CsMnFeO6 (P-31c)

This crystal was built from CsMnOsO6 (P312) by rearranging the Mn and Os atoms into a pattern of space group P-31m, then replacing Os by Fe, then rearranging the Mn and Fe atoms into a pattern of space group P-31c.

How was it computed?
r2SCAN: meta-GGA DFT (VASP), gave the structure
HSE06: hybrid DFT (VASP), at the r2SCAN geometry

Computing times, on virtual CPUs of a shared Intel Xeon server
Method | k-points | One run
r2SCAN (VASP) | 8×8×3 | not given
r2SCAN (GPAW) | 8×8×3 | 76 min on 8 CPUs
TPSS (VASP) | 8×8×3 | not given
MS0 (VASP) | 8×8×3 | not given
HSE06 (VASP) | 4×4×2 | not given
PBEsol+DMFT (w2dynamics) | 8×8×2 | not given
One run is the wall time to compute the 18-atom cell from scratch, at fixed geometry with those k-points, plus any analysis of its bands, orbitals and charges, which differs between methods. DMFT's k-points and times are for primitive cells, which can have fewer atoms, and one run covers its bands and all the iterations of its loop.

The formation energy's elemental references include antiferromagnetic fcc Mn. Bulk CsMnFeO6 (P-31c order) was computed with parallel spins. At its relaxed geometry under PBEsol, the lower of two antiparallel starts ends about 35 meV per magnetic atom lower, so the moment, gap and stability given are not the ground state's. That test may not hold for r2SCAN, which finds much larger moments.

Where are the atoms?
The crystal is trigonal (P-31c). Its primitive cell in POSCAR format:
CsMnFeO6
1.0
4.9053 0 0
-2.4526 4.2481 0
0 0 13.2074
O Mn Fe Cs
12 2 2 2
Direct
0.4231 0.997 0.3327
0.4255 0.0017 0.8327
0.0177 0.4095 0.3327
0.013 0.4071 0.8327
0.6052 0.5916 0.3327
0.6076 0.5892 0.8327
0.0177 0.5916 0.1724
0.013 0.5892 0.6724
0.6052 0.997 0.1724
0.6076 0.0017 0.6724
0.4231 0.4095 0.1724
0.4255 0.4071 0.6724
0.3487 0.666 0.2525
0.682 0.3327 0.7525
0.3487 0.666 0.7525
0.682 0.3327 0.2525
0.0154 0.9993 0.0025
0.0154 0.9993 0.5025

What is known of its stability?
At 0 K, the machine-learned potential PET-OMat-S finds no imaginary vibration in a supercell of 72 atoms.

What does the calculation predict?
Property | Method and value
Band gap (eV) | r2SCAN gives 0.43, HSE06 gives 0.57
Formation energy (eV/atom) | r2SCAN gives −1.332
Spin moment per atom (μB) | r2SCAN gives 0.44, HSE06 gives 0.44
Volume per atom (Å³) | r2SCAN gives 15.29

In r2SCAN the valence edge is mainly O p and Fe d; the conduction edge is mainly Fe d and Mn d. TPSS in the program VASP disagrees on the band gap, giving 0.00 eV. Local-orbital PBEsol in the program SIESTA disagrees on the band gap, giving 0.00 eV. Dynamical mean-field theory (PBEsol+DMFT in w2dynamics; U = 7.2 eV and J = 0.82 eV on Fe d; U = 6.8 eV and J = 0.76 eV on Mn d; a static U of 8 eV on O p) describes the paramagnet at 600 K. Such results depend on U and J, and some true Mott insulators stay metals. The paramagnet is a bad metal, in which d electrons of Mn and Fe scatter too strongly to form quasiparticles, so it has no mass enhancement. It has unscreened d moments of up to 2.4 μB.